Relaxed structures: Ce2HfO6

In Ce2HfO6, every Hf atom was replaced by Ti, Zr or Sn. Each began in the structure of Ce2HfO6, and the atoms and the lattice relaxed within its symmetry.

Ce2HfO6 (P-3m1), unstable to distortion according to a learned potential, relaxed in PBEsol (GPAW):
{"group": "P-3m1", "cell": {"a": 3.754, "c": 9.085}, "sites": [["Ce", "2d", "1/3", "2/3", 0.3244], ["Hf", "1a", 0, 0, 0], ["O", "2c", 0, 0, 0.2343], ["O", "2d", "1/3", "2/3", 0.0688], ["O", "2d", "1/3", "2/3", 0.5876]]}

Ce2HfO6 (P-3m1), unstable to distortion according to a learned potential, relaxed in r2SCAN+rVV10 (VASP):
{"group": "P-3m1", "cell": {"a": 3.759, "c": 9.092}, "sites": [["Ce", "2d", "1/3", "2/3", 0.3235], ["Hf", "1a", 0, 0, 0], ["O", "2c", 0, 0, 0.2323], ["O", "2d", "1/3", "2/3", 0.068], ["O", "2d", "1/3", "2/3", 0.5881]]}

Ce2TiO6 (P-3m1), unstable to distortion according to a learned potential, relaxed in r2SCAN+rVV10 (VASP):
{"group": "P-3m1", "cell": {"a": 3.766, "c": 8.735}, "sites": [["Ce", "2d", "1/3", "2/3", 0.3165], ["O", "2c", 0, 0, 0.2228], ["O", "2d", "1/3", "2/3", 0.0559], ["O", "2d", "1/3", "2/3", 0.5918], ["Ti", "1a", 0, 0, 0]]}

Ce2ZrO6 (P-3m1), relaxed in r2SCAN+rVV10 (VASP):
{"group": "P-3m1", "cell": {"a": 3.771, "c": 9.13}, "sites": [["Ce", "2d", "1/3", "2/3", 0.3249], ["O", "2c", 0, 0, 0.2351], ["O", "2d", "1/3", "2/3", 0.0704], ["O", "2d", "1/3", "2/3", 0.5874], ["Zr", "1a", 0, 0, 0]]}
